Relaxed structures: BAs

Sheets with different numbers of (0001) layers were taken from layered BAs, stacked as in the bulk. Each sheet stands free in vacuum, and its atoms and in-plane lattice relaxed.

A sheet of BAs (P-6m2), 1 layer, relaxed in rev-vdW-DF2 (VASP):
2
Lattice="3.3877 0 0 -1.6938 2.9338 0 0 0 13" pbc="T T F"
B 0 0 6.5
As 0 1.956 6.5

A sheet of BAs (P-6m2), 2 layers, relaxed in rev-vdW-DF2 (VASP):
4
Lattice="3.3874 0 0 -1.6937 2.9336 0 0 0 16.7268" pbc="T T F"
B 0 0 6.493
As 0 1.956 6.539
As 1.694 0.978 10.241
B 0 1.956 10.18

A sheet of BAs (P-6m2), 4 layers, relaxed in rev-vdW-DF2 (VASP):
8
Lattice="3.3879 0 0 -1.694 2.934 0 0 0 24.1803" pbc="T T F"
B 0 0 6.538
As 0 1.956 6.586
B 0 1.956 10.213
As 1.694 0.978 10.261
B 0 0 13.933
As 0 1.956 13.948
As 1.694 0.978 17.648
B 0 1.956 17.595
